Relaxed structures: Mg3ZnS4

One point defect at a time was put into Mg3ZnS4: Zn vacancy; Zn interstitial. The perfect cell has 32 atoms. Its lattice was held, and the atoms relaxed.

A neutral Zn vacancy in Mg3ZnS4 (Pm-3m), 32-atom cell, spin-polarized, relaxed in PBEsol (VASP):
{"group": "Im-3m", "cell": {"a": 10.28}, "sites": [["Mg", "24h", 0, 0.2489, 0.2489], ["S", "8c", 0.25, 0.25, 0.25], ["S", "12d", 0, 0.25, 0.5], ["S", "12e", 0, 0, 0.2669], ["Zn", "6b", 0, 0, 0.5]]}

A neutral Zn interstitial in Mg3ZnS4 (Pm-3m), 32-atom cell, relaxed in PBEsol (VASP):
{"group": "R3m", "cell": {"a": 14.538, "c": 8.903}, "sites": [["Mg", "9b", 0.0876, 0.1752, 0.6478], ["Mg", "9b", 0.1753, 0.0876, 0.337], ["Mg", "18c", 0, 0.2494, 0.9924], ["S", "3a", 0, 0, 0.4923], ["S", "9b", 0, 0.5, 0.4924], ["S", "9b", 0.0893, 0.1786, 0.1725], ["S", "9b", 0.1786, 0.0893, 0.8123], ["S", "18c", 0.0804, 0.4137, 0.1591], ["Zn", "3a", 0, 0, 0.1179], ["Zn", "3a", 0, 0, 0.8674], ["Zn", "9b", 0.0001, 0.5, 0.9926]]}
